Relaxed structures: Ba2PdAuP2

Hydrostatic pressure was applied to Ba2PdAuP2. The atoms and the lattice relaxed at each pressure.

Ba2PdAuP2 (P-6m2), relaxed in r2SCAN (our DFT code):
{"group": "P-6m2", "cell": {"a": 4.31, "c": 9.365}, "sites": [["Au", "1f", "2/3", "1/3", 0.5], ["Ba", "2g", 0, 0, 0.2414], ["P", "1d", "1/3", "2/3", 0.5], ["P", "1e", "2/3", "1/3", 0], ["Pd", "1c", "1/3", "2/3", 0]]}

Ba2PdAuP2 (P-6m2), relaxed in MS-PBEl (VASP):
{"group": "P-6m2", "cell": {"a": 4.305, "c": 9.433}, "sites": [["Au", "1f", "2/3", "1/3", 0.5], ["Ba", "2g", 0, 0, 0.2403], ["P", "1d", "1/3", "2/3", 0.5], ["P", "1e", "2/3", "1/3", 0], ["Pd", "1c", "1/3", "2/3", 0]]}

Ba2PdAuP2 (P-6m2), relaxed in HSE06 (our DFT code):
{"group": "P-6m2", "cell": {"a": 4.303, "c": 9.358}, "sites": [["Au", "1f", "2/3", "1/3", 0.5], ["Ba", "2g", 0, 0, 0.2402], ["P", "1d", "1/3", "2/3", 0.5], ["P", "1e", "2/3", "1/3", 0], ["Pd", "1c", "1/3", "2/3", 0]]}

Ba2PdAuP2 (P-6m2), relaxed in rev-vdW-DF2 (CP2K):
{"group": "P-6m2", "cell": {"a": 4.335, "c": 9.357}, "sites": [["Au", "1f", "2/3", "1/3", 0.5], ["Ba", "2g", 0, 0, 0.2419], ["P", "1d", "1/3", "2/3", 0.5], ["P", "1e", "2/3", "1/3", 0], ["Pd", "1c", "1/3", "2/3", 0]]}

Ba2PdAuP2 (P-6m2), at 2 GPa, relaxed in PBEsol (our DFT code):
{"group": "P-6m2", "cell": {"a": 4.225, "c": 9.138}, "sites": [["Au", "1f", "2/3", "1/3", 0.5], ["Ba", "2g", 0, 0, 0.2411], ["P", "1d", "1/3", "2/3", 0.5], ["P", "1e", "2/3", "1/3", 0], ["Pd", "1c", "1/3", "2/3", 0]]}

Ba2PdAuP2 (P-6m2), at 2 GPa, relaxed in r2SCAN (our DFT code):
{"group": "P-6m2", "cell": {"a": 4.278, "c": 9.244}, "sites": [["Au", "1f", "2/3", "1/3", 0.5], ["Ba", "2g", 0, 0, 0.2418], ["P", "1d", "1/3", "2/3", 0.5], ["P", "1e", "2/3", "1/3", 0], ["Pd", "1c", "1/3", "2/3", 0]]}

Ba2PdAuP2 (P-6m2), at 2 GPa, relaxed in MS-PBEl (VASP):
{"group": "P-6m2", "cell": {"a": 4.271, "c": 9.303}, "sites": [["Au", "1f", "2/3", "1/3", 0.5], ["Ba", "2g", 0, 0, 0.241], ["P", "1d", "1/3", "2/3", 0.5], ["P", "1e", "2/3", "1/3", 0], ["Pd", "1c", "1/3", "2/3", 0]]}

Ba2PdAuP2 (P-6m2), at 2 GPa, relaxed in HSE06 (our DFT code):
{"group": "P-6m2", "cell": {"a": 4.271, "c": 9.233}, "sites": [["Au", "1f", "2/3", "1/3", 0.5], ["Ba", "2g", 0, 0, 0.2408], ["P", "1d", "1/3", "2/3", 0.5], ["P", "1e", "2/3", "1/3", 0], ["Pd", "1c", "1/3", "2/3", 0]]}

Ba2PdAuP2 (P-6m2), at 2 GPa, relaxed in rev-vdW-DF2 (CP2K):
{"group": "P-6m2", "cell": {"a": 4.302, "c": 9.233}, "sites": [["Au", "1f", "2/3", "1/3", 0.5], ["Ba", "2g", 0, 0, 0.2423], ["P", "1d", "1/3", "2/3", 0.5], ["P", "1e", "2/3", "1/3", 0], ["Pd", "1c", "1/3", "2/3", 0]]}

Ba2PdAuP2 (P-6m2), at 4 GPa, relaxed in PBEsol (our DFT code):
{"group": "P-6m2", "cell": {"a": 4.2, "c": 9.024}, "sites": [["Au", "1b", 0, 0, 0.5], ["Ba", "2h", "1/3", "2/3", 0.2415], ["P", "1a", 0, 0, 0], ["P", "1f", "2/3", "1/3", 0.5], ["Pd", "1e", "2/3", "1/3", 0]]}

Ba2PdAuP2 (P-6m2), at 4 GPa, relaxed in r2SCAN (our DFT code):
{"group": "P-6m2", "cell": {"a": 4.25, "c": 9.137}, "sites": [["Au", "1f", "2/3", "1/3", 0.5], ["Ba", "2g", 0, 0, 0.2422], ["P", "1d", "1/3", "2/3", 0.5], ["P", "1e", "2/3", "1/3", 0], ["Pd", "1c", "1/3", "2/3", 0]]}

Ba2PdAuP2 (P-6m2), at 4 GPa, relaxed in MS-PBEl (VASP):
{"group": "P-6m2", "cell": {"a": 4.242, "c": 9.186}, "sites": [["Au", "1f", "2/3", "1/3", 0.5], ["Ba", "2g", 0, 0, 0.2415], ["P", "1d", "1/3", "2/3", 0.5], ["P", "1e", "2/3", "1/3", 0], ["Pd", "1c", "1/3", "2/3", 0]]}

Ba2PdAuP2 (P-6m2), at 4 GPa, relaxed in HSE06 (our DFT code):
{"group": "P-6m2", "cell": {"a": 4.243, "c": 9.122}, "sites": [["Au", "1f", "2/3", "1/3", 0.5], ["Ba", "2g", 0, 0, 0.2413], ["P", "1d", "1/3", "2/3", 0.5], ["P", "1e", "2/3", "1/3", 0], ["Pd", "1c", "1/3", "2/3", 0]]}

Ba2PdAuP2 (P-6m2), at 4 GPa, relaxed in rev-vdW-DF2 (CP2K):
{"group": "P-6m2", "cell": {"a": 4.273, "c": 9.124}, "sites": [["Au", "1f", "2/3", "1/3", 0.5], ["Ba", "2g", 0, 0, 0.2427], ["P", "1d", "1/3", "2/3", 0.5], ["P", "1e", "2/3", "1/3", 0], ["Pd", "1c", "1/3", "2/3", 0]]}

Ba2PdAuP2 (P-6m2), at 6 GPa, relaxed in PBEsol (our DFT code):
{"group": "P-6m2", "cell": {"a": 4.178, "c": 8.922}, "sites": [["Au", "1f", "2/3", "1/3", 0.5], ["Ba", "2g", 0, 0, 0.2418], ["P", "1d", "1/3", "2/3", 0.5], ["P", "1e", "2/3", "1/3", 0], ["Pd", "1c", "1/3", "2/3", 0]]}

Ba2PdAuP2 (P-6m2), at 6 GPa, relaxed in r2SCAN (our DFT code):
{"group": "P-6m2", "cell": {"a": 4.226, "c": 9.038}, "sites": [["Au", "1f", "2/3", "1/3", 0.5], ["Ba", "2g", 0, 0, 0.2424], ["P", "1d", "1/3", "2/3", 0.5], ["P", "1e", "2/3", "1/3", 0], ["Pd", "1c", "1/3", "2/3", 0]]}

Ba2PdAuP2 (P-6m2), at 6 GPa, relaxed in MS-PBEl (VASP):
{"group": "P-6m2", "cell": {"a": 4.216, "c": 9.08}, "sites": [["Au", "1f", "2/3", "1/3", 0.5], ["Ba", "2g", 0, 0, 0.2418], ["P", "1d", "1/3", "2/3", 0.5], ["P", "1e", "2/3", "1/3", 0], ["Pd", "1c", "1/3", "2/3", 0]]}

Ba2PdAuP2 (P-6m2), at 6 GPa, relaxed in HSE06 (our DFT code):
{"group": "P-6m2", "cell": {"a": 4.218, "c": 9.021}, "sites": [["Au", "1f", "2/3", "1/3", 0.5], ["Ba", "2g", 0, 0, 0.2416], ["P", "1d", "1/3", "2/3", 0.5], ["P", "1e", "2/3", "1/3", 0], ["Pd", "1c", "1/3", "2/3", 0]]}

Ba2PdAuP2 (P-6m2), at 6 GPa, relaxed in rev-vdW-DF2 (CP2K):
{"group": "P-6m2", "cell": {"a": 4.248, "c": 9.024}, "sites": [["Au", "1f", "2/3", "1/3", 0.5], ["Ba", "2g", 0, 0, 0.2429], ["P", "1d", "1/3", "2/3", 0.5], ["P", "1e", "2/3", "1/3", 0], ["Pd", "1c", "1/3", "2/3", 0]]}
